Relaxed structures from a DFT study of interstitial N in Y3Al5O12 (Ia-3d)

They can include metastable forms and reference structures, such as a clean host or a free molecule. Learned potentials proposed many of the starting structures, and made any amorphous part.

A periodic cell (Al40NO96Y24, atomic moments summing to 0.7 μB), relaxed in r2SCAN:
161
Lattice="0 0 -12.0104 0 12.0104 0 12.0104 0 0" pbc="T T T"
Al 2.993 4.502 -12.009
Al 6 6.002 -12.001
Al 12.008 6.004 -12.001
Y 3.004 7.501 -11.995
Al 9.005 7.506 -12.008
Al 3.019 10.495 -11.999
Y 9 10.504 -11.998
Al 6.01 12.005 -12.006
Al 12.007 12.006 -12.005
O 5.397 1.786 -11.643
O 6.6 4.222 -11.631
O 0.601 7.788 -11.638
O 11.388 10.221 -11.624
O 7.792 0.369 -11.404
O 4.213 5.628 -11.401
O 10.217 6.375 -11.401
O 1.797 11.635 -11.413
O 9.609 2.631 -10.803
O 2.395 3.365 -10.794
O 8.397 8.633 -10.793
O 3.622 9.367 -10.785
Y 0.002 3 -10.513
Al 6.002 2.999 -10.507
Y 6.006 8.999 -10.5
Al 12.005 9.001 -10.511
O 11.641 0.613 -10.248
O 0.365 5.401 -10.214
O 6.372 6.605 -10.216
O 5.643 11.403 -10.218
O 3.375 1.207 -9.616
O 8.638 4.785 -9.613
O 2.638 7.209 -9.616
O 9.361 10.794 -9.63
O 7.217 2.39 -9.378
O 4.787 3.601 -9.374
O 10.786 8.396 -9.388
O 1.223 9.597 -9.388
Al 10.495 0.004 -9.057
Y 7.503 0.001 -9.001
Al 2.999 2.996 -9.006
Al 9.005 2.996 -9.012
Al 1.504 5.998 -9.007
Y 4.505 5.997 -9.004
Al 7.504 6 -9.005
Y 10.503 5.998 -9.012
Al 3.015 8.994 -9.006
Al 9.003 9.003 -9.008
Y 1.515 11.99 -9.046
Al 4.505 12.002 -9.005
O 1.212 2.391 -8.642
O 10.792 3.593 -8.635
O 4.799 8.388 -8.635
O 7.22 9.612 -8.632
O 9.384 1.211 -8.409
O 2.631 4.784 -8.4
O 8.635 7.216 -8.403
O 3.382 10.778 -8.412
O 11.626 11.385 -7.866
O 5.632 0.604 -7.79
O 6.376 5.391 -7.79
O 0.366 6.621 -7.803
Al 0.005 2.993 -7.503
Y 5.999 2.996 -7.504
Y 0.013 8.957 -7.532
Al 6.004 9.004 -7.502
O 3.605 2.629 -7.223
O 8.395 3.363 -7.226
O 2.423 8.617 -7.234
O 9.611 9.379 -7.23
O 1.805 0.35 -6.706
O 10.21 5.636 -6.618
O 4.218 6.357 -6.611
O 7.793 11.649 -6.613
O 0.585 4.254 -6.399
O 6.606 7.791 -6.37
O 5.4 10.222 -6.373
O 11.43 1.79 -6.336
Al 11.987 11.961 -6.169
Al 2.982 1.49 -6.021
Y 9.006 1.503 -5.994
Y 2.996 4.49 -5.999
Al 8.975 4.518 -6.026
Al 5.999 6.003 -6.003
Al 12.004 6.041 -6.023
Al 3.01 7.493 -6.007
Y 9.001 7.513 -6.007
Y 2.999 10.494 -6.002
Al 9.007 10.512 -6.016
Al 5.998 12.009 -6.006
O 0.624 10.143 -5.74
O 6.604 1.784 -5.629
O 5.395 4.213 -5.637
O 11.384 7.792 -5.641
O 4.2 0.36 -5.404
O 7.779 5.647 -5.4
O 1.78 6.376 -5.404
O 10.235 11.646 -5.426
O 2.384 2.621 -4.8
O 9.569 3.402 -4.792
O 3.617 8.62 -4.792
O 8.401 9.39 -4.794
Al 5.99 3 -4.502
Y 11.886 3.219 -4.51
Al 0.006 9.014 -4.522
Y 6.005 9.007 -4.5
N 0.629 0.135 -4.404
O 11.617 5.475 -4.217
O 5.626 6.607 -4.214
O 6.382 11.407 -4.223
O 0.288 1.232 -3.664
O 8.645 1.216 -3.602
O 3.362 4.786 -3.615
O 9.37 7.244 -3.617
O 2.741 10.739 -3.523
O 4.778 2.394 -3.371
O 7.2 3.614 -3.37
O 1.216 8.414 -3.374
O 10.798 9.625 -3.384
Al 7.507 0.004 -3.007
Al 2.974 2.99 -3.014
Al 8.964 3.034 -2.978
Y 1.502 6.016 -2.991
Al 4.497 5.992 -3.003
Y 7.494 6.025 -2.996
Al 10.489 6.046 -2.982
Al 3.038 8.983 -2.987
Al 9.011 9.013 -3.009
Y 4.536 12.007 -3
Al 1.591 11.898 -2.853
Y 10.483 12.004 -2.946
O 10.68 2.54 -2.55
O 1.191 3.651 -2.64
O 7.239 8.398 -2.631
O 4.829 9.573 -2.621
O 2.68 1.184 -2.355
O 9.339 4.841 -2.388
O 3.37 7.209 -2.39
O 8.636 10.799 -2.395
O 6.384 0.6 -1.784
O 5.629 5.4 -1.783
O 11.64 6.617 -1.777
O 0.36 11.343 -1.737
Y 5.984 3.014 -1.499
Al 11.996 3.018 -1.503
Al 6.031 8.991 -1.487
Y 12.008 8.997 -1.497
O 8.341 2.647 -1.199
O 3.587 3.375 -1.22
O 9.614 8.639 -1.215
O 2.406 9.36 -1.197
O 10.209 0.373 -0.617
O 1.785 5.643 -0.596
O 7.783 6.38 -0.593
O 4.233 11.624 -0.592
O 0.599 1.784 -0.388
O 5.404 7.785 -0.358
O 6.626 10.214 -0.359
O 11.412 4.229 -0.346
Y 3.015 1.501 -0.002
Al 8.989 1.51 -0.011
Y 9 4.507 -0.003

A periodic cell (Al40NO96Y24, charge +2, atomic moments summing to 0.8 μB), relaxed in r2SCAN:
161
Lattice="0 0 -12.0104 0 12.0104 0 12.0104 0 0" pbc="T T T"
Al 2.965 10.521 -12.002
O 0.6 7.841 -11.675
O 5.415 1.783 -11.632
O 6.625 4.214 -11.641
O 11.407 10.268 -11.646
O 7.756 0.304 -11.439
O 4.251 5.668 -11.405
O 10.214 6.383 -11.407
O 1.726 11.665 -11.382
O 2.603 3.401 -10.803
O 8.391 8.623 -10.801
O 3.592 9.398 -10.797
O 9.6 2.199 -10.718
N 10.907 1.894 -10.495
Al 6.031 2.998 -10.502
Y 0.462 3.466 -10.509
Y 5.996 9 -10.51
Al 12.005 9.033 -10.518
O 11.197 0.574 -10.318
O 0.397 5.608 -10.217
O 6.394 6.596 -10.223
O 5.62 11.396 -10.22
O 3.378 1.208 -9.613
O 8.662 4.73 -9.638
O 2.665 7.253 -9.614
O 9.308 10.756 -9.581
O 7.266 2.401 -9.375
O 10.79 8.419 -9.387
O 1.21 9.627 -9.38
O 4.838 3.603 -9.345
Al 3.091 2.981 -8.978
Y 4.524 6.009 -9.005
Al 7.517 5.969 -9.018
Y 10.508 6.035 -8.985
Al 1.535 6.103 -8.953
Al 3.008 9.016 -9.007
Al 8.978 8.978 -9.002
Y 1.54 11.991 -8.992
Al 4.502 12.005 -9.003
Y 7.45 11.995 -9.006
Al 8.985 3.027 -8.853
Al 10.358 11.898 -8.82
O 1.222 2.364 -8.687
O 10.812 3.65 -8.687
O 4.783 8.406 -8.643
O 7.203 9.59 -8.637
O 2.603 4.784 -8.448
O 8.642 7.191 -8.413
O 3.352 10.807 -8.4
O 9.346 1.212 -8.31
O 5.626 0.613 -7.792
O 6.393 5.385 -7.79
O 0.363 6.635 -7.766
O 11.672 11.409 -7.828
Y 6.008 3.01 -7.478
Al 12.007 2.987 -7.537
Y 0.006 8.988 -7.501
Al 5.993 8.995 -7.502
O 3.61 2.635 -7.212
O 8.4 3.388 -7.163
O 2.395 8.634 -7.222
O 9.61 9.379 -7.225
O 1.788 0.372 -6.627
O 10.222 5.633 -6.604
O 4.212 6.362 -6.626
O 7.775 11.629 -6.614
O 11.399 1.784 -6.399
O 0.601 4.208 -6.398
O 6.606 7.782 -6.375
O 5.384 10.217 -6.379
Al 0.007 0.011 -6.01
Al 3 1.498 -5.999
Y 2.999 4.504 -5.995
Al 9.019 4.517 -5.957
Al 6.004 6.001 -6.003
Al 12.007 6.001 -5.995
Al 3.004 7.5 -6.006
Y 9 7.505 -5.994
Y 3.003 10.5 -5.994
Al 8.983 10.496 -6.005
Al 5.995 12 -6.002
Y 8.975 1.493 -5.948
O 6.613 1.779 -5.625
O 5.404 4.213 -5.629
O 11.395 7.79 -5.632
O 0.591 10.23 -5.65
O 4.213 0.367 -5.401
O 7.791 5.638 -5.378
O 1.786 6.366 -5.4
O 10.213 11.638 -5.434
O 2.386 2.631 -4.79
O 9.623 3.367 -4.766
O 3.604 8.628 -4.79
O 8.391 9.37 -4.788
Y -0.001 3.003 -4.504
Al 6.006 2.998 -4.495
Y 5.993 8.997 -4.505
Al 12.005 9.01 -4.515
O 0.363 0.616 -4.243
O 11.639 5.39 -4.219
O 5.624 6.607 -4.22
O 6.365 11.396 -4.222
O 8.635 1.205 -3.577
O 3.362 4.789 -3.61
O 9.374 7.217 -3.609
O 2.635 10.796 -3.632
O 4.786 2.389 -3.377
O 7.227 3.595 -3.361
O 1.21 8.408 -3.381
O 10.785 9.616 -3.385
Al 1.513 0.012 -3.053
Y 10.499 11.978 -3.062
Al 2.997 3 -3.014
Al 9.018 3.011 -3.001
Y 1.501 6.003 -3.014
Al 4.496 6.007 -3.004
Y 7.496 6.007 -3.016
Al 10.505 6.005 -3.011
Al 2.998 9.007 -3.007
Al 8.995 8.998 -3.008
Y 4.501 12.005 -3.015
Al 7.492 11.987 -3.006
O 10.79 2.394 -2.611
O 1.204 3.604 -2.61
O 7.213 8.388 -2.631
O 4.779 9.611 -2.634
O 2.628 1.215 -2.403
O 9.379 4.792 -2.383
O 3.358 7.215 -2.385
O 8.624 10.778 -2.397
O 6.376 0.603 -1.785
O 5.63 5.398 -1.787
O 11.642 6.614 -1.798
O 0.385 11.404 -1.846
Y 5.984 3.009 -1.508
Al 11.993 3.001 -1.473
Y 0.006 9.012 -1.532
Al 5.992 8.997 -1.507
O 8.405 2.666 -1.184
O 3.631 3.367 -1.244
O 9.619 8.629 -1.219
O 2.382 9.397 -1.22
O 10.217 0.337 -0.709
O 1.781 5.607 -0.562
O 7.803 6.356 -0.61
O 4.187 11.646 -0.596
O 5.403 7.787 -0.367
O 6.587 10.208 -0.373
O 0.639 1.807 -0.318
O 11.371 4.228 -0.323
Al 8.899 1.352 -0.193
Al 0.02 11.988 -0.155
Al 3.1 4.539 -0.056
Y 3.03 1.501 -0.024
Y 8.989 4.543 -0.018
Al 6.013 6.012 -0.003
Al 11.988 6.095 -0.032
Y 3.006 7.528 -0.005
Al 9.001 7.505 -0.008
Y 8.991 10.454 -0.006
Al 5.976 11.983 -0.008

A periodic cell (Al20NO48Y12, charge +1), relaxed in r2SCAN:
81
Lattice="6.0052 6.0052 -6.0052 6.0052 6.0052 6.0052 6.0052 -6.0052 -6.0052" pbc="T T T"
O 11.632 0.613 -10.248
Al 10.489 0 -9.061
Al 9.04 2.967 -9.007
O 13.237 2.368 -8.634
O 9.387 1.207 -8.393
Al 12.034 2.978 -7.499
O 8.395 3.379 -7.226
O 7.802 -0.357 -6.603
O 6.606 -4.229 -6.399
O 12.615 4.263 -6.417
O 11.438 1.797 -6.304
Al 9.004 -1.502 -6.005
Al 6.008 -0.01 -6.004
Y 9.003 1.505 -5.994
Al 8.992 4.513 -6.016
Y 15.002 4.492 -5.982
Al 17.997 6.005 -5.992
O 6.611 1.78 -5.629
O 10.244 -0.369 -5.401
O 7.785 5.645 -5.412
O 13.787 6.383 -5.408
O 8.405 -2.629 -4.788
O 14.4 2.62 -4.789
O 9.573 3.398 -4.781
Y 6.01 -3.01 -4.514
Al 5.989 2.996 -4.51
Y 11.859 3.298 -4.548
O 6.381 -0.62 -4.228
O 11.623 5.509 -4.225
O 12.535 1.317 -3.771
O 8.641 1.196 -3.618
O 15.358 4.793 -3.631
O 9.369 7.227 -3.612
O 4.765 2.394 -3.39
O 7.213 3.598 -3.386
O 13.224 8.417 -3.377
Y 7.507 5.99 -3.062
Y 4.537 -0.003 -3.021
Al 7.497 -0.005 -3.017
Al 8.972 2.992 -2.999
Al 14.988 2.997 -3.01
Al 10.495 6.041 -2.975
Y 13.514 6.029 -2.99
Al 9 8.993 -3.006
Y 10.43 -0.058 -2.921
O 13.19 3.654 -2.663
O 4.817 -2.443 -2.627
O 10.757 2.394 -2.63
O 8.625 -1.219 -2.395
O 9.379 4.793 -2.403
O 2.681 1.166 -2.347
O 5.623 5.392 -1.863
O 6.38 0.627 -1.808
O 11.641 6.615 -1.772
Y 5.994 2.975 -1.531
Al 12.013 2.994 -1.521
Y 11.992 8.98 -1.495
O 8.406 2.619 -1.233
O 3.582 3.385 -1.234
O 9.61 8.634 -1.219
O 4.227 -0.387 -0.599
O 10.206 0.353 -0.616
O 7.787 6.364 -0.586
O 11.41 4.208 -0.38
Al 5.959 5.95 -0.166
Al 6.009 0.055 -0.031
Y 3.017 1.512 -0.003
Al 9 1.497 -0.01
Y 9.016 4.482 -0.006
Al 9.016 7.503 -0.001
O 5.379 1.801 0.349
O 6.608 4.167 0.285
O 11.389 10.219 0.377
O 10.221 6.361 0.597
O 9.618 2.611 1.207
Al 6.007 3.009 1.481
N 6.574 6.194 1.651
O 8.723 4.739 2.434
O 4.787 3.617 2.623
Al 7.622 5.84 3.217
O 6.332 5.363 4.26

A periodic cell (Al20NO48Y12, charge +3), relaxed in r2SCAN:
81
Lattice="6.0052 6.0052 -6.0052 6.0052 6.0052 6.0052 6.0052 -6.0052 -6.0052" pbc="T T T"
Al 11.949 0.034 -11.86
O 11.629 0.686 -10.207
Al 10.537 -0.019 -8.982
Al 9.057 2.78 -8.969
O 13.206 2.432 -8.664
O 9.391 1.138 -8.35
Al 11.987 3.033 -7.54
O 8.392 3.362 -7.283
O 7.767 -0.396 -6.629
O 11.366 1.827 -6.413
O 12.61 4.252 -6.43
Al 8.956 4.539 -6.067
Y 14.984 4.495 -6.056
Al 9.015 -1.479 -6.009
Al 6.001 -0.009 -5.962
Al 12.01 0.069 -6.012
Y 8.974 1.51 -5.995
O 6.602 1.766 -5.632
O 7.756 5.725 -5.487
O 10.235 -0.337 -5.381
O 13.816 6.363 -5.422
O 8.368 -2.646 -4.833
O 14.466 2.682 -4.767
O 9.537 3.417 -4.829
Y 11.859 3.119 -4.617
Y 6.006 -2.941 -4.484
Al 6.076 3.056 -4.549
O 6.367 -0.623 -4.204
O 11.658 5.413 -4.208
O 12.326 0.897 -4.096
O 8.603 1.219 -3.637
O 15.402 4.813 -3.628
O 9.393 7.245 -3.616
O 4.888 2.466 -3.413
O 7.24 3.696 -3.4
O 13.234 8.284 -3.368
Y 10.428 0.024 -3.086
Al 8.994 -2.988 -3.011
Y 4.527 0.046 -2.972
Al 7.485 0.011 -2.998
Al 8.951 3.034 -3.041
Al 3.189 3.075 -3.045
Al 10.503 6.02 -3.017
Y 13.518 5.986 -3.023
Y 7.532 6.064 -2.978
O 4.729 -2.386 -2.683
O 10.682 2.461 -2.671
O 13.172 3.295 -2.666
Al 13.201 1.326 -2.585
O 8.629 -1.205 -2.416
O 9.373 4.821 -2.382
O 2.873 1.34 -2.345
O 6.357 0.642 -1.8
O 5.681 5.43 -1.786
O 11.624 6.555 -1.763
Y 6.04 3.048 -1.507
Al 11.812 3.106 -1.53
Y 11.912 8.803 -1.509
O 8.392 2.637 -1.235
O 3.674 3.454 -1.226
O 9.601 8.604 -1.217
O 12.557 1.624 -0.799
O 4.235 -0.371 -0.598
O 10.263 0.364 -0.627
O 7.774 6.42 -0.57
O 11.373 4.221 -0.32
Y 8.976 4.527 -0.105
Al 6.032 0.034 -0.017
Y 3.158 1.539 0.039
Al 9.004 1.504 -0.019
Al 9.006 7.514 0.056
O 11.5 10.253 0.246
O 5.438 1.829 0.378
O 6.634 4.284 0.385
O 10.183 6.33 0.672
O 9.553 2.672 1.226
Al 6.042 3.058 1.525
O 8.413 4.902 2.499
O 4.786 3.63 2.657
N 7.224 4.732 2.833
O 6.819 5.441 3.843

A periodic cell (Al20NO48Y12, atomic moments summing to 0.8 μB), relaxed in r2SCAN:
81
Lattice="6.0052 6.0052 -6.0052 6.0052 6.0052 6.0052 6.0052 -6.0052 -6.0052" pbc="T T T"
O 11.652 0.615 -10.237
Al 10.514 0 -9.026
O 13.236 2.391 -8.629
O 9.376 1.214 -8.42
Al 12.018 3.006 -7.521
O 9.032 -2.511 -7.369
O 8.41 3.395 -7.233
O 7.794 -0.307 -6.544
O 6.626 -4.205 -6.399
O 11.413 1.794 -6.4
O 12.621 4.227 -6.394
Al 6.011 0.027 -6.005
Y 9 1.538 -6.024
Al 9.015 4.524 -6.022
Y 15.03 4.522 -6.046
Al 12.033 5.992 -5.998
Al 8.983 -1.415 -5.823
O 6.583 1.822 -5.635
O 7.806 5.657 -5.409
O 13.838 6.368 -5.411
O 10.212 -0.242 -5.314
O 14.411 2.634 -4.868
O 9.629 3.393 -4.812
O 8.333 -2.625 -4.735
Y 6.007 -2.997 -4.511
Al 5.995 3.038 -4.5
Y 11.977 3.011 -4.545
O 6.37 -0.586 -4.215
O 12.41 0.615 -4.236
O 11.645 5.391 -4.232
O 15.388 4.794 -3.657
O 8.626 1.243 -3.6
O 9.384 7.228 -3.625
O 7.261 3.627 -3.408
O 13.238 8.424 -3.373
O 4.79 2.455 -3.325
Al 14.961 2.982 -3.159
Y 4.511 0.008 -2.992
Al 7.524 -0.001 -3.017
Y 10.532 0.038 -3.001
Al 9.049 3.021 -3.027
Y 7.507 6.015 -2.996
Al 10.524 6.014 -3.022
Y 13.518 6.003 -3.017
O 13.161 3.62 -2.755
O 10.806 2.396 -2.655
O 4.799 -2.388 -2.639
O 8.662 -1.202 -2.407
O 2.648 1.229 -2.447
O 9.394 4.802 -2.412
O 6.405 0.585 -1.79
O 5.638 5.427 -1.796
O 11.654 6.618 -1.803
Y 6.239 2.896 -1.525
Al 12.029 3.02 -1.533
Y 12.021 9.024 -1.52
O 8.501 2.639 -1.217
O 9.638 8.643 -1.247
N 4.246 3.482 -0.667
O 4.22 -0.347 -0.62
O 10.251 0.379 -0.615
O 7.809 6.37 -0.633
O 11.43 4.229 -0.384
Al 9.023 7.503 -0.054
Al 0.015 0.014 -0.015
Y 3.001 1.496 0.03
Al 9.053 1.501 0.013
Y 9.037 4.521 0.006
Al 6.011 6.008 -0.01
O 5.5 1.717 0.414
O 6.662 4.221 0.358
O 11.412 10.244 0.355
O 10.232 6.395 0.598
O 9.63 2.644 1.219
Al 6.017 3.012 1.48
O 8.665 4.797 2.388
O 4.793 3.618 2.603
Al 3.01 3.008 3.003
Al 9.014 3.013 2.993
Al 7.523 6.005 2.981
O 6.396 5.41 4.204

A periodic cell (Al20NO48Y12, charge +2, atomic moments summing to 0.8 μB), relaxed in r2SCAN:
81
Lattice="6.0052 6.0052 -6.0052 6.0052 6.0052 6.0052 6.0052 -6.0052 -6.0052" pbc="T T T"
O 11.647 0.629 -10.221
Al 10.51 0.067 -9.013
O 13.244 2.37 -8.634
O 9.38 1.266 -8.34
Al 12.052 2.957 -7.477
O 8.33 3.725 -7.42
O 7.81 -0.338 -6.616
O 6.62 -4.238 -6.404
O 12.574 4.263 -6.407
O 11.511 1.757 -6.242
Al 9.003 -1.495 -6.028
Y 9.029 1.49 -5.982
Y 14.981 4.537 -6.042
Al 9.011 4.581 -6.017
Al 17.965 5.986 -5.962
O 6.635 1.803 -5.644
O 10.253 -0.368 -5.417
O 7.775 5.655 -5.382
O 13.762 6.407 -5.418
O 9.585 3.394 -4.872
O 8.39 -2.592 -4.784
O 14.457 2.719 -4.8
Y 6.022 -3.01 -4.517
Al 5.973 2.982 -4.487
Y 11.971 3.199 -4.494
O 11.6 5.453 -4.261
O 6.366 -0.596 -4.231
O 8.654 1.21 -3.642
O 15.364 4.909 -3.624
O 9.363 7.231 -3.621
N 13.073 1.233 -3.459
O 4.71 2.382 -3.351
O 7.199 3.579 -3.373
O 13.224 8.503 -3.349
Al 3.129 -3.069 -3.09
Y 4.545 0.026 -3.109
Al 15.031 3.217 -3.064
Al 8.984 -2.99 -3.006
Al 7.512 0.01 -3.027
Y 10.493 -0.021 -2.955
Al 8.99 2.997 -3.024
Y 7.5 5.991 -3.009
Al 10.486 6.014 -3.014
Y 13.49 6.088 -3.025
O 10.787 2.417 -2.681
O 4.84 -2.474 -2.61
O 13.233 3.704 -2.639
O 8.633 -1.2 -2.398
O 9.366 4.785 -2.44
O 6.37 0.631 -1.831
O 5.611 5.398 -1.817
O 11.629 6.601 -1.806
Y 6.013 2.969 -1.508
Al 12.022 2.995 -1.525
Y 11.836 8.92 -1.453
O 3.523 3.314 -1.251
O 8.403 2.633 -1.243
O 9.57 8.637 -1.231
O 4.146 -0.259 -0.713
O 10.202 0.367 -0.623
O 7.789 6.357 -0.571
O 11.416 4.215 -0.385
Al 5.988 0.048 -0.054
Al 6.011 5.928 -0.09
Al 8.991 1.495 -0.039
Y 9.051 4.493 -0.047
Al 12.028 5.993 -0.025
Al 8.989 7.52 0.011
Y 2.987 1.536 0.123
O 6.595 4.185 0.322
O 5.374 1.797 0.362
O 11.318 10.194 0.438
O 10.246 6.413 0.574
O 9.669 2.553 1.175
Al 5.982 3.006 1.489
O 6.625 6.071 1.979
O 8.864 4.666 2.262
O 4.758 3.6 2.614
O 8.168 6.969 3.336
Al 7.653 5.104 3.411
O 6.21 5.241 4.34

A periodic cell (Al20NO48Y12, charge +3), relaxed in HSE06:
81
Lattice="6.0052 6.0052 -6.0052 6.0052 6.0052 6.0052 6.0052 -6.0052 -6.0052" pbc="T T T"
O 11.659 0.637 -10.259
Al 10.503 0.078 -9.078
O 13.245 2.351 -8.653
O 9.34 1.255 -8.41
Al 12.092 2.964 -7.478
O 8.452 3.633 -7.362
O 7.808 -0.329 -6.63
O 6.642 -4.24 -6.425
O 12.598 4.262 -6.386
O 11.502 1.771 -6.266
Al 9.002 -1.483 -6.035
Al 6.02 -0.004 -6.019
Y 9.001 1.524 -5.992
Y 14.953 4.545 -6.021
Al 9.048 4.588 -6.002
O 6.624 1.806 -5.642
O 10.247 -0.34 -5.438
O 7.791 5.651 -5.388
O 13.767 6.436 -5.369
O 8.374 -2.584 -4.798
O 14.434 2.683 -4.776
O 9.606 3.397 -4.841
Y 6.05 -3.01 -4.537
Al 5.971 2.979 -4.475
Y 11.956 3.189 -4.501
O 6.359 -0.581 -4.227
O 11.618 5.438 -4.245
O 15.36 4.901 -3.651
O 8.658 1.212 -3.639
O 9.361 7.229 -3.622
O 7.197 3.575 -3.364
O 4.704 2.37 -3.335
Al 3.263 -3.068 -3.098
Y 4.561 0.009 -3.078
Al 15.056 3.239 -3.059
Al 8.945 -2.981 -3.013
Al 7.498 0.031 -3.023
Al 8.997 2.994 -3.017
Y 7.503 5.973 -3.042
Al 10.485 6.014 -3.02
Y 13.488 6.004 -2.99
Y 10.44 -0.038 -2.931
O 10.835 2.368 -2.69
O 13.236 3.698 -2.651
O 4.908 -2.462 -2.626
O 8.597 -1.188 -2.385
O 9.377 4.784 -2.431
O 5.594 5.403 -1.887
O 6.377 0.649 -1.81
O 11.642 6.632 -1.832
Y 6.028 2.961 -1.506
Al 12.028 3 -1.521
Y 11.723 8.895 -1.404
O 8.417 2.642 -1.232
O 3.525 3.312 -1.247
O 9.515 8.65 -1.22
O 4.177 -0.239 -0.682
O 10.198 0.344 -0.634
O 7.763 6.351 -0.567
O 11.426 4.224 -0.392
Al 5.952 5.946 -0.204
Al 6 0.064 -0.031
Al 9.004 1.494 -0.038
Y 9.06 4.5 -0.047
Al 8.963 7.511 0.009
Al 11.982 11.976 0.017
Y 3.001 1.538 0.144
O 6.546 4.246 0.3
O 5.392 1.821 0.394
O 11.296 10.179 0.445
O 10.238 6.42 0.552
O 9.681 2.566 1.164
Al 5.903 3.1 1.475
O 6.685 6.102 2.07
O 8.925 4.701 2.285
O 4.682 3.633 2.621
N 7.18 7.147 2.55
O 7.171 2.904 2.713
Al 7.561 4.667 3.356
O 8.093 6.938 3.363
O 6.22 5.182 4.324

A periodic cell (Al20NO48Y12, charge +2, net moment 1 μB), relaxed in HSE06:
81
Lattice="6.0052 6.0052 -6.0052 6.0052 6.0052 6.0052 6.0052 -6.0052 -6.0052" pbc="T T T"
O 11.177 0.585 -10.312
Al 10.355 -0.101 -8.807
Al 8.982 3.038 -8.835
O 13.222 2.356 -8.677
O 9.331 1.208 -8.275
Al 11.995 2.981 -7.527
O 8.387 3.411 -7.151
O 7.777 -0.404 -6.558
O 11.407 1.786 -6.375
O 12.592 4.195 -6.387
O 6.645 -4.207 -6.313
Al 9.082 -1.478 -6.042
Al 12.028 0.023 -5.998
Y 14.995 4.457 -5.984
Al 11.983 5.978 -5.991
Y 8.977 1.519 -5.94
Al 8.987 4.535 -5.934
O 6.61 1.832 -5.652
O 10.245 -0.331 -5.423
O 13.77 6.302 -5.43
O 7.736 5.67 -5.343
O 8.592 -2.613 -4.786
O 14.393 2.626 -4.788
O 9.61 3.388 -4.759
N 4.883 -4.129 -4.479
Y 6.453 -2.552 -4.495
Al 6.006 3.027 -4.492
Y 12.008 3.003 -4.495
O 6.393 -0.411 -4.201
O 12.392 0.604 -4.228
O 11.634 5.388 -4.198
O 8.675 1.24 -3.565
O 15.304 4.76 -3.554
O 9.378 7.209 -3.594
O 4.792 2.411 -3.369
O 13.267 8.421 -3.358
O 7.224 3.612 -3.346
Y 4.506 0.027 -2.983
Y 10.522 -0.03 -3.047
Al 9.03 3.023 -2.989
Al 14.982 2.975 -2.995
Y 7.54 5.99 -2.982
Al 10.51 6.006 -2.993
Y 13.463 5.994 -3.001
Al 9.086 8.981 -2.965
Al 7.529 0.076 -2.946
O 4.8 -2.352 -2.669
O 10.793 2.403 -2.611
O 13.199 3.584 -2.6
O 8.599 -1.232 -2.43
O 2.644 1.185 -2.406
O 9.36 4.815 -2.37
O 6.372 0.633 -1.751
O 5.669 5.412 -1.817
O 11.643 6.622 -1.787
Y 5.997 2.996 -1.489
Al 11.986 2.99 -1.457
Y 12.02 9.015 -1.493
O 8.413 2.67 -1.165
O 3.634 3.369 -1.23
O 9.621 8.642 -1.195
O 10.211 0.321 -0.719
O 4.186 -0.354 -0.574
O 7.814 6.359 -0.611
O 11.362 4.22 -0.309
Al 8.908 1.35 -0.182
Y 3.025 1.505 0.003
Y 8.993 4.541 0
Al 11.982 6.086 -0.017
Al 9.006 7.507 0.011
O 5.411 1.791 0.389
O 6.613 4.224 0.366
O 11.421 10.262 0.374
O 10.211 6.379 0.614
O 9.607 2.178 1.313
Al 6.029 3.005 1.511
O 8.67 4.737 2.362
O 4.831 3.609 2.669
Al 7.533 5.986 2.954
O 6.41 5.385 4.17
Al 6.035 5.98 5.855

A periodic cell (Al20NO48Y12, charge +1), relaxed in HSE06:
81
Lattice="6.0052 6.0052 -6.0052 6.0052 6.0052 6.0052 6.0052 -6.0052 -6.0052" pbc="T T T"
O 11.504 0.225 -10.366
N 11.308 1.343 -9.805
Al 9.001 3.018 -8.97
Al 10.377 -0.008 -8.743
O 13.209 2.35 -8.664
O 9.214 1.204 -8.246
Al 11.989 2.997 -7.528
O 8.392 3.415 -7.211
O 7.758 -0.386 -6.57
O 11.396 1.795 -6.384
O 12.608 4.21 -6.388
O 6.572 -4.203 -6.318
Al 9.013 -1.479 -6.003
Al 12.017 0.02 -5.992
Y 8.952 1.527 -5.967
Al 9.006 4.526 -5.994
Y 15.005 4.499 -6.021
Al 12.005 6.006 -6.002
O 6.606 1.817 -5.648
O 10.214 -0.337 -5.407
O 7.77 5.662 -5.411
O 13.804 6.352 -5.409
O 8.437 -2.612 -4.779
O 14.413 2.661 -4.792
O 9.602 3.389 -4.783
Y 6.161 -2.7 -4.539
Al 5.999 3.035 -4.515
Y 12.003 3.011 -4.513
O 6.372 -0.489 -4.203
O 12.378 0.632 -4.24
O 11.633 5.4 -4.218
O 8.643 1.234 -3.582
O 9.364 7.209 -3.61
O 15.347 4.824 -3.531
O 4.793 2.438 -3.366
O 7.216 3.631 -3.36
O 13.228 8.424 -3.384
Y 4.501 0.034 -2.979
Al 7.508 0.047 -2.965
Y 10.496 -0.008 -3.049
Al 9.019 3.006 -2.992
Al 14.997 3.019 -2.992
Al 10.512 6.013 -3.009
Y 13.461 5.999 -3.005
Al 9.03 9.002 -2.994
Y 7.584 5.952 -2.926
O 4.8 -2.328 -2.645
O 10.792 2.392 -2.639
O 13.201 3.595 -2.628
O 8.614 -1.213 -2.406
O 2.631 1.222 -2.402
O 9.382 4.803 -2.386
O 6.365 0.634 -1.767
O 5.669 5.406 -1.764
O 11.63 6.64 -1.799
Y 6.006 2.994 -1.489
Al 11.985 2.999 -1.494
Y 12.013 8.989 -1.529
O 8.418 2.656 -1.186
O 3.608 3.385 -1.201
O 9.587 8.641 -1.223
O 4.205 -0.339 -0.593
O 10.233 0.355 -0.635
O 7.811 6.364 -0.603
O 11.374 4.257 -0.394
Y 3.008 1.513 0.011
Al 9.008 1.478 -0.015
Y 9.011 4.508 0.039
Al 11.989 6.065 -0.017
Al 9.006 7.519 0.008
O 11.418 10.207 0.29
O 5.396 1.798 0.375
O 6.607 4.228 0.37
O 10.218 6.392 0.608
O 9.633 2.534 1.269
Al 6.005 3.014 1.498
O 8.66 4.797 2.361
O 4.788 3.612 2.633
Al 7.529 6.024 2.939
O 6.388 5.399 4.122
Al 6.06 5.965 5.804
